Relaxed structures: CuAuSn6

In CuAuSn6, every Au atom was replaced by Pd, Ag or In. Each began in the structure of CuAuSn6, and the atoms and the lattice relaxed within its symmetry.

CuAuSn6 (R-3), relaxed in PBEsol (our DFT code):
{"group": "R-3", "cell": {"a": 6.537, "c": 15.479}, "sites": [["Au", "3b", 0, 0, 0.5], ["Cu", "3a", 0, 0, 0], ["Sn", "18f", 0.0152, 0.7276, 0.7478]]}

CuAuSn6 (R-3), relaxed in SG4 (VASP):
{"group": "R-3", "cell": {"a": 6.542, "c": 15.297}, "sites": [["Au", "3b", 0, 0, 0.5], ["Cu", "3a", 0, 0, 0], ["Sn", "18f", 0.0142, 0.7276, 0.7478]]}

CuPdSn6 (R-3), relaxed in SG4 (VASP):
{"group": "R-3", "cell": {"a": 6.367, "c": 15.804}, "sites": [["Cu", "3a", 0, 0, 0], ["Pd", "3b", 0, 0, 0.5], ["Sn", "18f", 0.0037, 0.7155, 0.7492]]}

CuPdSn6 (R-3), relaxed in HSE06 (our DFT code):
{"group": "R-3", "cell": {"a": 6.461, "c": 15.813}, "sites": [["Cu", "3a", 0, 0, 0], ["Pd", "3b", 0, 0, 0.5], ["Sn", "18f", 0.0004, 0.7164, 0.7488]]}

CuAgSn6 (R-3), relaxed in SG4 (VASP):
{"group": "R-3", "cell": {"a": 6.579, "c": 15.17}, "sites": [["Ag", "3b", 0, 0, 0.5], ["Cu", "3a", 0, 0, 0], ["Sn", "18f", 0.0167, 0.731, 0.7473]]}

CuInSn6 (R-3), relaxed in SG4 (VASP):
{"group": "R-3", "cell": {"a": 6.914, "c": 14.426}, "sites": [["Cu", "3a", 0, 0, 0], ["In", "3b", 0, 0, 0.5], ["Sn", "18f", 0.0327, 0.7516, 0.7429]]}

CuInSn6 (R-3), relaxed in r2SCAN (our DFT code) (doubtful: it relaxed to a cell whose proportions differ from the given one's by over 8%):
{"group": "R-3", "cell": {"a": 6.716, "c": 16.095}, "sites": [["Cu", "3a", 0, 0, 0], ["In", "3b", 0, 0, 0.5], ["Sn", "18f", 0.0441, 0.7555, 0.7461]]}

CuInSn6 (R-3), relaxed in HSE06 (our DFT code):
{"group": "R-3", "cell": {"a": 7.034, "c": 14.477}, "sites": [["Cu", "3a", 0, 0, 0], ["In", "3b", 0, 0, 0.5], ["Sn", "18f", 0.0311, 0.7517, 0.7412]]}

CuPdSn6 (R-3), held on the lattice of CuAuSn6, relaxed in PBEsol (our DFT code):
{"group": "R-3", "cell": {"a": 6.537, "c": 15.48}, "sites": [["Cu", "3a", 0, 0, 0], ["Pd", "3b", 0, 0, 0.5], ["Sn", "18f", 0.002, 0.7148, 0.7492]]}

CuPdSn6 (R-3), held on the lattice of CuAuSn6, relaxed in SG4 (VASP):
{"group": "R-3", "cell": {"a": 6.542, "c": 15.295}, "sites": [["Cu", "3a", 0, 0, 0], ["Pd", "3b", 0, 0, 0.5], ["Sn", "18f", 0.002, 0.7158, 0.7493]]}

CuPdSn6 (R-3), held on the lattice of CuAuSn6, relaxed in r2SCAN (our DFT code):
{"group": "R-3", "cell": {"a": 6.575, "c": 15.673}, "sites": [["Cu", "3a", 0, 0, 0], ["Pd", "3b", 0, 0, 0.5], ["Sn", "18f", 0.0012, 0.7156, 0.7491]]}

CuPdSn6 (R-3), held on the lattice of CuAuSn6, relaxed in HSE06 (our DFT code):
{"group": "R-3", "cell": {"a": 6.603, "c": 15.518}, "sites": [["Cu", "3a", 0, 0, 0], ["Pd", "3b", 0, 0, 0.5], ["Sn", "18f", 0.0002, 0.2838, 0.2507]]}
